Relaxed structures: PbSe

Films of PbSe with (001) faces were cut to different thicknesses. Each has the bulk's composition, and bare surfaces. The in-plane lattice was held at the bulk's, and all atoms relaxed.

The (001) surface of PbSe (Fm-3m), 9.3 Å film, relaxed in r2SCAN (GPAW):
6
Lattice="4.3629 0 0 0 4.3629 0 0 0 19.179" pbc="T T F"
Se 0 0 6.576
Pb 2.181 2.181 6.635
Pb 0 0 9.59
Se 2.181 2.181 9.59
Pb 2.181 2.181 12.544
Se 0 0 12.603

The (001) surface of PbSe (Fm-3m), 12.4 Å film, relaxed in r2SCAN (GPAW):
8
Lattice="4.3629 0 0 0 4.3629 0 0 0 22.2685" pbc="T T F"
Se 0 0 6.579
Pb 2.181 2.181 6.594
Pb 0 0 9.44
Se 2.181 2.181 9.437
Se 0 0 12.832
Pb 2.181 2.181 12.829
Pb 0 0 15.674
Se 2.181 2.181 15.69

The (001) surface of PbSe (Fm-3m), 15.4 Å film, relaxed in r2SCAN (GPAW):
10
Lattice="4.3629 0 0 0 4.3629 0 0 0 25.358" pbc="T T F"
Se 0 0 6.588
Pb 2.181 2.181 6.638
Pb 0 0 9.518
Se 2.181 2.181 9.536
Se 0 0 12.679
Pb 2.181 2.181 12.679
Pb 0 0 15.84
Se 2.181 2.181 15.822
Pb 2.181 2.181 18.72
Se 0 0 18.77

The (001) surface of PbSe (Fm-3m), 18.5 Å film, relaxed in r2SCAN (GPAW):
12
Lattice="4.3629 0 0 0 4.3629 0 0 0 28.4475" pbc="T T F"
Se 0 0 6.562
Pb 2.181 2.181 6.594
Pb 0 0 9.447
Se 2.181 2.181 9.456
Se 0 0 12.75
Pb 2.181 2.181 12.751
Pb 0 0 15.696
Se 2.181 2.181 15.698
Se 0 0 18.992
Pb 2.181 2.181 19.001
Pb 0 0 21.853
Se 2.181 2.181 21.885
